Relaxed structures: MnNiS2

Superlattices of MnNiS2 and MnNiSe2 were built with (001) interfaces. Each has n planes of S and then n of Se, and n was varied. Each stands free: its atoms and lattice relaxed, so the two kinds of layer share one in-plane lattice. The two pure crystals are given unstrained, in the same structure.

MnNiS2 (P-4m2), relaxed in LDA (GPAW):
{"group": "P-4m2", "cell": {"a": 3.518, "c": 4.902}, "sites": [["Mn", "1b", 0.5, 0.5, 0], ["Ni", "1a", 0, 0, 0], ["S", "2g", 0, 0.5, 0.2562]]}

MnNiS2 (P-4m2), relaxed in optPBE-vdW (VASP):
{"group": "P-4m2", "cell": {"a": 3.614, "c": 5.227}, "sites": [["Mn", "1b", 0.5, 0.5, 0], ["Ni", "1a", 0, 0, 0], ["S", "2g", 0, 0.5, 0.2454]]}

MnNiSeS (Pmm2), 1 + 1 superlattice, relaxed in rev-vdW-DF2 (VASP):
{"group": "Pmm2", "cell": {"a": 3.605, "b": 3.637, "c": 5.239}, "sites": [["Mn", "1d", 0.5, 0.5, 0.0112], ["Ni", "1a", 0, 0, 0.0127], ["S", "1b", 0, 0.5, 0.246], ["Se", "1c", 0.5, 0, 0.7301]]}

MnNiSeS (Pmm2), 1 + 1 superlattice, relaxed in LDA (GPAW):
{"group": "Pmm2", "cell": {"a": 3.543, "b": 3.571, "c": 5.105}, "sites": [["Mn", "1d", 0.5, 0.5, 0.0115], ["Ni", "1a", 0, 0, 0.0127], ["S", "1b", 0, 0.5, 0.2485], ["Se", "1c", 0.5, 0, 0.7273]]}

MnNiSeS (Pmm2), 1 + 1 superlattice, relaxed in optPBE-vdW (VASP):
{"group": "Pmm2", "cell": {"a": 3.646, "b": 3.679, "c": 5.44}, "sites": [["Mn", "1d", 0.5, 0.5, 0.011], ["Ni", "1a", 0, 0, 0.0123], ["S", "1b", 0, 0.5, 0.2378], ["Se", "1c", 0.5, 0, 0.7389]]}

MnNiSeS (Pmm2), 3 + 3 superlattice, unstable to distortion according to a learned potential, relaxed in r2SCAN+rVV10 (VASP):
{"group": "Pmm2", "cell": {"a": 3.602, "b": 3.61, "c": 15.795}, "sites": [["Mn", "1d", 0.5, 0.5, 0.0129], ["Mn", "1d", 0.5, 0.5, 0.3287], ["Mn", "1d", 0.5, 0.5, 0.6622], ["Ni", "1a", 0, 0, 0.0129], ["Ni", "1a", 0, 0, 0.3287], ["Ni", "1a", 0, 0, 0.6624], ["S", "1b", 0, 0.5, 0.0892], ["S", "1b", 0, 0.5, 0.4073], ["S", "1c", 0.5, 0, 0.2503], ["Se", "1b", 0, 0.5, 0.7531], ["Se", "1c", 0.5, 0, 0.5716], ["Se", "1c", 0.5, 0, 0.9206]]}

MnNiSeS (Pmm2), 3 + 3 superlattice, unstable to distortion according to a learned potential, relaxed in rev-vdW-DF2 (VASP):
{"group": "Pmm2", "cell": {"a": 3.612, "b": 3.623, "c": 15.752}, "sites": [["Mn", "1d", 0.5, 0.5, 0.0125], ["Mn", "1d", 0.5, 0.5, 0.3288], ["Mn", "1d", 0.5, 0.5, 0.6624], ["Ni", "1a", 0, 0, 0.0127], ["Ni", "1a", 0, 0, 0.329], ["Ni", "1a", 0, 0, 0.6625], ["S", "1b", 0, 0.5, 0.0904], ["S", "1b", 0, 0.5, 0.4089], ["S", "1c", 0.5, 0, 0.2491], ["Se", "1b", 0, 0.5, 0.7551], ["Se", "1c", 0.5, 0, 0.57], ["Se", "1c", 0.5, 0, 0.9185]]}

MnNiSeS (P-4m2), 4 + 4 superlattice, relaxed in rev-vdW-DF2 (VASP):
{"group": "P-4m2", "cell": {"a": 3.618, "c": 20.987}, "sites": [["Mn", "1b", 0.5, 0.5, 0], ["Mn", "1c", 0.5, 0.5, 0.5], ["Mn", "2f", 0.5, 0.5, 0.2627], ["Ni", "1a", 0, 0, 0], ["Ni", "1d", 0, 0, 0.5], ["Ni", "2e", 0, 0, 0.2625], ["S", "2g", 0, 0.5, 0.321], ["S", "2g", 0, 0.5, 0.5599], ["Se", "2g", 0, 0.5, 0.0696], ["Se", "2g", 0, 0.5, 0.808]]}

MnNiSe2 (P-4m2), relaxed in r2SCAN+rVV10 (VASP):
{"group": "P-4m2", "cell": {"a": 3.659, "c": 5.467}, "sites": [["Mn", "1b", 0.5, 0.5, 0], ["Ni", "1a", 0, 0, 0], ["Se", "2g", 0, 0.5, 0.2574]]}

MnNiSe2 (P-4m2), relaxed in rev-vdW-DF2 (VASP):
{"group": "P-4m2", "cell": {"a": 3.665, "c": 5.46}, "sites": [["Mn", "1b", 0.5, 0.5, 0], ["Ni", "1a", 0, 0, 0], ["Se", "2g", 0, 0.5, 0.2628]]}

MnNiSe2 (P-4m2), relaxed in LDA (GPAW):
{"group": "P-4m2", "cell": {"a": 3.593, "c": 5.324}, "sites": [["Mn", "1b", 0.5, 0.5, 0], ["Ni", "1a", 0, 0, 0], ["Se", "2g", 0, 0.5, 0.2658]]}

MnNiSe2 (P-4m2), relaxed in optPBE-vdW (VASP):
{"group": "P-4m2", "cell": {"a": 3.713, "c": 5.654}, "sites": [["Mn", "1b", 0.5, 0.5, 0], ["Ni", "1a", 0, 0, 0], ["Se", "2g", 0, 0.5, 0.2542]]}
